Relaxed structures: SnSi3CGe3

In SnSi3CGe3, one Sn atom in 4 was replaced by Nb, In or Bi. All runs used one cell of 32 atoms, in which the atoms and the lattice relaxed.

SnSi3CGe3 (Cm), relaxed in PBE (GPAW):
{"group": "Cm", "cell": {"a": 7.765, "b": 7.693, "c": 6.56, "beta": 125.25}, "sites": [["C", "2a", 0.4042, 0, 0.2673], ["Ge", "2a", 0.3643, 0.5, 0.2622], ["Ge", "4b", 0.364, 0.2296, 0.735], ["Si", "2a", 0.4797, 0, 0.0335], ["Si", "4b", 0.4895, 0.209, 0.4752], ["Sn", "2a", 0.0449, 0, 0.0166]]}

Nb substituting for Sn in SnSi3CGe3 (Cm), 1 in 4, spin-polarized, relaxed in PBE (GPAW):
32
Lattice="7.7553 0 -0.078 3.8233 7.5391 5.3787 3.8233 -7.5391 5.3787" pbc="T T T"
Ge 7.746 -1.785 1.37
Ge 3.814 -1.725 1.427
Ge 3.814 1.725 1.427
Ge 7.746 1.785 1.37
Si 9.677 -2.193 2.782
Si 5.791 -1.575 2.795
Si 5.791 1.575 2.795
Si 9.677 2.193 2.782
Ge 5.662 -3.786 3.931
C 9.813 -3.792 3.891
C 5.919 0 3.93
Ge 5.662 3.786 3.931
C 9.813 3.792 3.891
Ge 9.525 0 3.953
Si 11.319 -3.916 5.096
Si 11.319 3.916 5.096
Sn 7.988 -3.779 5.247
Si 7.401 0 5.164
Sn 7.988 3.779 5.247
Sn 4.106 0 5.305
Ge 11.56 -2.127 6.711
Ge 11.56 2.127 6.711
Ge 7.632 -1.729 6.791
Ge 7.632 1.729 6.791
Si 9.645 -1.591 8.104
Si 9.645 1.591 8.104
Si 13.486 -2.161 8.159
Si 13.486 2.161 8.159
C 9.773 0 9.2
Ge 13.323 0 9.432
Nb 7.992 0 10.42
Si 11.147 0 10.551

In substituting for Sn in SnSi3CGe3 (Cm), 1 in 4, relaxed in PBE (GPAW):
32
Lattice="7.7786 0 -0.0799 3.8334 7.5755 5.3817 3.8334 -7.5755 5.3817" pbc="T T T"
Ge 7.726 -2.007 1.395
Ge 3.829 -1.721 1.41
Ge 3.829 1.721 1.41
Ge 7.726 2.007 1.395
Si 9.696 -2.215 2.751
Si 5.804 -1.592 2.792
Si 5.804 1.592 2.792
Si 9.696 2.215 2.751
Ge 5.66 -3.803 3.944
C 9.845 -3.809 3.881
C 5.937 0 3.926
Ge 9.546 0 3.907
Ge 5.66 3.803 3.944
C 9.845 3.809 3.881
Si 11.333 -3.836 5.107
Si 7.432 0 5.149
Si 11.333 3.836 5.107
Sn 8.009 -3.795 5.236
Sn 8.009 3.795 5.236
Sn 4.107 0 5.286
Ge 11.573 -2.092 6.741
Ge 11.573 2.092 6.741
Ge 7.676 -1.733 6.792
Ge 7.676 1.733 6.792
Si 13.534 -2.175 8.132
Si 9.666 -1.581 8.147
Si 9.666 1.581 8.147
Si 13.534 2.175 8.132
C 9.832 0 9.251
Ge 13.41 0 9.338
Si 11.279 0 10.501
In 7.996 0 10.602

Bi substituting for Sn in SnSi3CGe3 (Cm), 1 in 4, relaxed in PBE (GPAW):
32
Lattice="7.8298 0 -0.0963 3.8464 7.7205 5.3017 3.8464 -7.7205 5.3017" pbc="T T T"
Ge 3.851 -1.782 1.368
Ge 3.851 1.782 1.368
Si 9.761 -2.245 2.693
Si 9.761 2.245 2.693
Si 5.814 -1.61 2.763
Si 5.814 1.61 2.763
C 9.899 -3.858 3.797
Ge 9.595 0 3.833
C 9.899 3.858 3.797
Ge 5.702 -3.878 3.878
C 5.976 0 3.857
Ge 5.702 3.878 3.878
Si 11.397 -3.866 5.007
Si 11.397 3.866 5.007
Si 7.471 0 5.083
Sn 8.065 -3.851 5.164
Sn 4.135 0 5.21
Sn 8.065 3.851 5.164
Ge 11.647 -2.102 6.604
Ge 11.647 2.102 6.604
Ge 11.573 -5.552 6.698
Ge 7.727 -1.768 6.682
Ge 7.727 1.768 6.682
Ge 11.573 5.552 6.698
Si 13.622 -2.259 7.982
Si 9.74 -1.615 8.011
Si 9.74 1.615 8.011
Si 13.622 2.259 7.982
C 9.968 0 9.07
Ge 13.357 0 9.087
Si 11.325 0 10.39
Bi 7.956 0 10.508
